Relaxed structures: TiSe2O6

Biaxial strain was applied to TiSe2O6 in the (100) plane. Positive strain is tensile. The atoms and the rest of the lattice relaxed, so that the only stress is the imposed one.

TiSe2O6 (P21/c), relaxed in PBE:
{"group": "P2_1/c", "cell": {"a": 4.895, "b": 8.476, "c": 7.119, "beta": 112.8}, "sites": [["O", "4e", 0.1699, 0.1546, 0.9139], ["O", "4e", 0.236, 0.6547, 0.3175], ["O", "4e", 0.4032, 0.5642, 0.7346], ["Se", "4e", 0.1421, 0.6472, 0.8089], ["Ti", "2b", 0.5, 0, 0]]}

TiSe2O6 (P21/c), -3% biaxial strain in the (100) plane, relaxed in PBE:
{"group": "P2_1/c", "cell": {"a": 4.865, "b": 8.222, "c": 6.913, "beta": 109.86}, "sites": [["O", "4e", 0.177, 0.1616, 0.9037], ["O", "4e", 0.24, 0.6594, 0.3284], ["O", "4e", 0.3813, 0.5472, 0.7404], ["Se", "4e", 0.122, 0.6408, 0.8177], ["Ti", "2b", 0.5, 0, 0]]}

TiSe2O6 (P21/c), -1.5% biaxial strain in the (100) plane, relaxed in PBE:
{"group": "P2_1/c", "cell": {"a": 4.875, "b": 8.349, "c": 7.019, "beta": 111.24}, "sites": [["O", "4e", 0.174, 0.1586, 0.9089], ["O", "4e", 0.2378, 0.6569, 0.3232], ["O", "4e", 0.3914, 0.5555, 0.7375], ["Se", "4e", 0.131, 0.6441, 0.8131], ["Ti", "2b", 0.5, 0, 0]]}

TiSe2O6 (P21/c), +1.5% biaxial strain in the (100) plane, relaxed in PBE:
{"group": "P2_1/c", "cell": {"a": 4.924, "b": 8.603, "c": 7.232, "beta": 114.61}, "sites": [["O", "4e", 0.1663, 0.1505, 0.9195], ["O", "4e", 0.233, 0.6516, 0.3093], ["O", "4e", 0.4149, 0.5748, 0.7293], ["Se", "4e", 0.1546, 0.6513, 0.8034], ["Ti", "2b", 0.5, 0, 0]]}

TiSe2O6 (P21/c), +3% biaxial strain in the (100) plane, relaxed in PBE:
{"group": "P2_1/c", "cell": {"a": 4.968, "b": 8.73, "c": 7.341, "beta": 116.85}, "sites": [["O", "4e", 0.1609, 0.1447, 0.9253], ["O", "4e", 0.2295, 0.6486, 0.2988], ["O", "4e", 0.4291, 0.5875, 0.7225], ["Se", "4e", 0.1711, 0.6556, 0.7978], ["Ti", "2b", 0.5, 0, 0]]}

TiSe2O6 (P21/c), +3% biaxial strain in the (100) plane, other dimensions held, relaxed in PBE:
{"group": "P2_1/c", "cell": {"a": 4.918, "b": 8.73, "c": 7.339, "beta": 113.44}, "sites": [["O", "4e", 0.1693, 0.1523, 0.9176], ["O", "4e", 0.2377, 0.6507, 0.3082], ["O", "4e", 0.4026, 0.5761, 0.7194], ["Se", "4e", 0.1487, 0.6556, 0.7982], ["Ti", "2b", 0.5, 0, 0]]}
